CaRhZn5 (P4/mmm)

CaRhZn5 was modelled from CaRhAl5 (P4/mmm) by replacing Al by Zn.

How was it computed?
We optimised the atoms and lattice with plane-wave PBEsol, keeping the symmetry. For comparison we relaxed it with the hybrid HSE06, the machine-learned potential SevenNet-l3i5 and r2SCAN.

Computing times, on virtual CPUs of a shared AMD EPYC server
Method | k-points | One run
PBEsol | 8×8×5 | 26 s on 1 CPU
r2SCAN | 8×8×5 | 43 s on 1 CPU
HSE06 | 7×7×4 | 32 s on 4 CPUs
SevenNet-l3i5 | n/a | under 1 s on 1 CPU
PBEsol+DMFT (w2dynamics) | 8×8×6 | not given
One run is the wall time to compute the 7-atom cell from scratch, at fixed geometry with those k-points, plus any analysis of its bands, orbitals and charges, which differs between methods. DMFT's k-points and times are for primitive cells, which can have fewer atoms, and one run covers its bands and all the iterations of its loop.

A machine-learned potential finds that this structure, once disturbed, distorts and gains at least 81 meV per atom. HSE06 tends to make a metal's bands too wide and its moments too large, so a GGA is often nearer to measurement. The density of states is a broadened average over interpolated bands, and can be 20% or more from the value at the Fermi level itself.

Where are the atoms?
The crystal is tetragonal (P4/mmm). Its primitive cell in extended XYZ format, in Å:
7
Lattice="4.2839 0 0 0 4.2839 0 0 0 6.748" pbc="T T T"
Zn 2.142 2.142 0
Zn 0 2.142 2.055
Zn 0 2.142 4.693
Zn 2.142 0 2.055
Zn 2.142 0 4.693
Ca 0 0 0
Rh 0 0 3.374

What does the calculation predict?
Property | PBEsol | HSE06 | SevenNet-l3i5 | r2SCAN
Formation energy (eV/atom) | −0.141 | −0.211 | −0.251 | −0.178
Volume per atom (Å³) | 17.69 | 18.76 | 19.02 | 18.08
Density of states at E_F (states/eV per atom) | 0.49 | 0.43 | n/a | 0.46
Highest phonon at Γ (cm⁻¹) | 246 | 232 | 205 | n/a

It has no band gap in PBEsol. It has none in HSE06 either. Dynamical mean-field theory (PBEsol+DMFT in w2dynamics; U = 4.5 eV and J = 0.67 eV on Rh d) describes the paramagnet at 600 K. Such results depend on U and J. The paramagnet is a Fermi liquid. It has a mass enhancement of 1.0 and no large unscreened d moment.

What is known of its stability?
At 0 K, PBEsol finds it unstable, with imaginary vibration at the zone centre (down to 36i cm⁻¹).